Tetragonal MoReB2 from first principles

This crystal was derived from MoCrB2 (I41md; itself made from CrB by substitution) by replacing Cr by Re.

PBE: plane-wave DFT (VASP), gave the structure
MACE-MPA-0: machine-learned potential, relaxed for itself

Computing times, on virtual CPUs of a shared server
Method | k-points | One run
PBE (VASP) | 11×11×11 | 4.2 min on 1 CPU
LAK (VASP) | 11×11×11 | 6.9 min on 2 CPUs
MACE-MPA-0 | n/a | under 1 s on 1 CPU
One run is the wall time to compute the 8-atom cell from scratch, at fixed geometry with those k-points, plus any analysis of its bands, orbitals and charges, which differs between methods.

The density of states is a broadened average over interpolated bands, and can be 20% or more from the value at the Fermi level itself.

Method | Formation energy (eV/atom) | Volume per atom (Å³) | Bulk modulus (GPa) | Density of states at E_F (states/eV per atom)
PBE | −0.284 | 10.28 | n/a | 0.58
MACE-MPA-0 | −0.320 | 10.20 | 385 | n/a

It has no band gap in PBE, and the states at the Fermi level are mainly Re d and Mo d.

At 0 K, MACE-MPA-0 finds no imaginary vibration in a supercell of 32 atoms.

data_MoReB2
_symmetry_space_group_name_H-M 'I41md'
_symmetry_Int_Tables_number 109
_cell_length_a 3.115
_cell_length_b 3.115
_cell_length_c 16.96
_cell_angle_alpha 90
_cell_angle_beta 90
_cell_angle_gamma 90
loop_
_atom_site_label
_atom_site_fract_x
_atom_site_fract_y
_atom_site_fract_z
B1 0 0 0.9066
B2 0 0 0.5936
Re1 0 0 0.0545
Mo1 0 0 0.4453